Relaxed structures: ZrTi3Si8

In ZrTi3Si8, every Ti atom was replaced by V, Ni, Mo or Hf. Each began in the structure of ZrTi3Si8, and the atoms and the lattice relaxed within its symmetry.

ZrV3Si8 (C222), held on the lattice of ZrTi3Si8, relaxed in PBEsol (VASP):
{"group": "C222", "cell": {"a": 4.842, "b": 8.625, "c": 8.308}, "sites": [["Si", "4i", 0, 0, 0.1538], ["Si", "4j", 0, 0.5, 0.3291], ["Si", "4k", 0.25, 0.25, 0.5989], ["Si", "4k", 0.25, 0.25, 0.9157], ["V", "2b", 0, 0.5, 0], ["V", "4k", 0.25, 0.25, 0.2459], ["Zr", "2d", 0, 0, 0.5]]}
